Crystal record: Sc2PtCoGa4 (Amm2)

Sc2PtCoGa4 was modelled from Sc2IrCoGa4 (Amm2) by replacing Ir by Pt.

Structure relaxed by r2SCAN in the program VASP. Relaxed separately: the machine-learned potential MACE-MPA-0.

Computing times, on virtual CPUs of a shared Intel Xeon server
Method | k-points | One run
r2SCAN (VASP) | 6×11×11 | not given
r2SCAN (GPAW) | 6×11×11 | 8.9 min on 8 CPUs
MACE-MPA-0 | n/a | under 1 s on 1 CPU
One run is the wall time to compute the 8-atom cell from scratch, at fixed geometry with those k-points, plus any analysis of its bands, orbitals and charges, which differs between methods.

The properties listed below are for a state with no moment on Co. The density of states is a broadened average over interpolated bands, and can be 20% or more from the value at the Fermi level itself.

Orthorhombic, Amm2 (No. 38), with a = 6.560 Å, b = 4.106 Å, c = 9.601 Å
Sc 2a (0, 0, 0.002), 2b (1/2, 0, 0.156)
Co 2a (0, 0, 0.279)
Ga 4c (0.191, 0, 0.709), 4c (0.288, 0, 0.438)
Pt 2b (1/2, 0, 0.869)

At 0 K, MACE-MPA-0 finds no imaginary vibration in a supercell of 64 atoms.

Formation energy (eV/atom): r2SCAN gives −0.728, MACE-MPA-0 gives −0.713
Volume per atom (Å³): r2SCAN gives 16.16, MACE-MPA-0 gives 16.33
Bulk modulus (GPa): MACE-MPA-0 gives 113
Density of states at E_F (states/eV per atom): r2SCAN gives 0.57

It has no band gap in r2SCAN, and the states at the Fermi level are mainly Co d and Sc d.